Relaxed structures: Pd3Sn

A uniaxial stress strained Pd3Sn along [111]. Positive strain is tensile. The atoms and the rest of the lattice relaxed, so that the only stress is the imposed one.

Pd3Sn (Pm-3m), relaxed in rev-vdW-DF2 (VASP):
{"group": "Pm-3m", "cell": {"a": 4.007}, "sites": [["Pd", "3c", 0, 0.5, 0.5], ["Sn", "1a", 0, 0, 0]]}

Pd3Sn (Pm-3m), relaxed in PBE (CP2K):
{"group": "Pm-3m", "cell": {"a": 4.067}, "sites": [["Pd", "3c", 0, 0.5, 0.5], ["Sn", "1a", 0, 0, 0]]}

Pd3Sn (Pm-3m), -0.5% uniaxial strain along [111], relaxed in PBEsol (GPAW):
{"group": "R-3m", "cell": {"a": 5.631, "c": 6.852}, "sites": [["Pd", "9e", 0, 0.5, 0], ["Sn", "3a", 0, 0, 0]]}

Pd3Sn (Pm-3m), -0.5% uniaxial strain along [111], relaxed in rev-vdW-DF2 (VASP):
{"group": "R-3m", "cell": {"a": 5.676, "c": 6.906}, "sites": [["Pd", "9e", 0, 0.5, 0], ["Sn", "3a", 0, 0, 0]]}

Pd3Sn (Pm-3m), -0.5% uniaxial strain along [111], relaxed in PBE (CP2K):
{"group": "R-3m", "cell": {"a": 5.76, "c": 7.009}, "sites": [["Pd", "9e", 0, 0.5, 0], ["Sn", "3a", 0, 0, 0]]}

Pd3Sn (Pm-3m), +0.5% uniaxial strain along [111], relaxed in PBEsol (GPAW):
{"group": "R-3m", "cell": {"a": 5.615, "c": 6.921}, "sites": [["Pd", "9e", 0, 0.5, 0], ["Sn", "3a", 0, 0, 0]]}

Pd3Sn (Pm-3m), +0.5% uniaxial strain along [111], relaxed in rev-vdW-DF2 (VASP):
{"group": "R-3m", "cell": {"a": 5.659, "c": 6.975}, "sites": [["Pd", "9e", 0, 0.5, 0], ["Sn", "3a", 0, 0, 0]]}

Pd3Sn (Pm-3m), +0.5% uniaxial strain along [111], relaxed in PBE (CP2K):
{"group": "R-3m", "cell": {"a": 5.743, "c": 7.08}, "sites": [["Pd", "9e", 0, 0.5, 0], ["Sn", "3a", 0, 0, 0]]}

Pd3Sn (Pm-3m), +1% uniaxial strain along [111], relaxed in PBEsol (GPAW):
{"group": "R-3m", "cell": {"a": 5.607, "c": 6.955}, "sites": [["Pd", "9e", 0, 0.5, 0], ["Sn", "3a", 0, 0, 0]]}

Pd3Sn (Pm-3m), +1% uniaxial strain along [111], relaxed in rev-vdW-DF2 (VASP):
{"group": "R-3m", "cell": {"a": 5.651, "c": 7.01}, "sites": [["Pd", "9e", 0, 0.5, 0], ["Sn", "3a", 0, 0, 0]]}

Pd3Sn (Pm-3m), +1% uniaxial strain along [111], relaxed in r2SCAN (VASP):
{"group": "R-3m", "cell": {"a": 5.651, "c": 7.011}, "sites": [["Pd", "9e", 0, 0.5, 0], ["Sn", "3a", 0, 0, 0]]}

Pd3Sn (Pm-3m), +1% uniaxial strain along [111], relaxed in PBE (CP2K):
{"group": "R-3m", "cell": {"a": 5.735, "c": 7.115}, "sites": [["Pd", "9e", 0, 0.5, 0], ["Sn", "3a", 0, 0, 0]]}

Pd3Sn (Pm-3m), +1% uniaxial strain along [111], other dimensions held, relaxed in PBEsol (GPAW):
{"group": "R-3m", "cell": {"a": 5.623, "c": 6.955}, "sites": [["Pd", "9e", 0, 0.5, 0], ["Sn", "3a", 0, 0, 0]]}

Pd3Sn (Pm-3m), +1% uniaxial strain along [111], other dimensions held, relaxed in rev-vdW-DF2 (VASP):
{"group": "R-3m", "cell": {"a": 5.667, "c": 7.01}, "sites": [["Pd", "9e", 0, 0.5, 0], ["Sn", "3a", 0, 0, 0]]}

Pd3Sn (Pm-3m), +1% uniaxial strain along [111], other dimensions held, relaxed in PBE (CP2K):
{"group": "R-3m", "cell": {"a": 5.752, "c": 7.115}, "sites": [["Pd", "9e", 0, 0.5, 0], ["Sn", "3a", 0, 0, 0]]}
